Relaxed structures: RhPt

Films of RhPt with (110) faces were cut to different thicknesses. Each has the bulk's composition, and bare surfaces. Indices refer to the conventional cell of the ordered crystal (P4/mmm). On the cubic axes of the simpler crystal in which Rh and Pt aren't told apart, (110) is of the type {100}. The in-plane lattice was held at the bulk's, and all atoms relaxed.

The (110) surface of RhPt (P4/mmm), 3.8 Å film, relaxed in PBEsol (GPAW):
4
Lattice="3.8515 0 0 0 3.8579 0 0 0 14.9229" pbc="T T F"
Pt 1.926 0 6.551
Rh 0 1.929 6.577
Rh 0 0 8.345
Pt 1.926 1.929 8.371

The (110) surface of RhPt (P4/mmm), 5.8 Å film, relaxed in PBEsol (GPAW):
6
Lattice="3.8515 0 0 0 3.8579 0 0 0 16.8458" pbc="T T F"
Pt 1.926 0 6.562
Rh 0 1.929 6.568
Rh 0 0 8.423
Pt 1.926 1.929 8.423
Pt 1.926 0 10.284
Rh 0 1.929 10.278

The (110) surface of RhPt (P4/mmm), 7.7 Å film, relaxed in PBEsol (GPAW):
8
Lattice="3.8515 0 0 0 3.8579 0 0 0 18.7687" pbc="T T F"
Pt 1.926 0 6.554
Rh 0 1.929 6.563
Rh 0 0 8.418
Pt 1.926 1.929 8.429
Pt 1.926 0 10.34
Rh 0 1.929 10.351
Rh 0 0 12.206
Pt 1.926 1.929 12.215

The (110) surface of RhPt (P4/mmm), 9.6 Å film, relaxed in PBEsol (GPAW):
10
Lattice="3.8515 0 0 0 3.8579 0 0 0 20.6916" pbc="T T F"
Pt 1.926 0 6.537
Rh 0 1.929 6.56
Rh 0 0 8.401
Pt 1.926 1.929 8.417
Pt 1.926 0 10.346
Rh 0 1.929 10.346
Rh 0 0 12.29
Pt 1.926 1.929 12.275
Rh 0 1.929 14.132
Pt 1.926 0 14.155
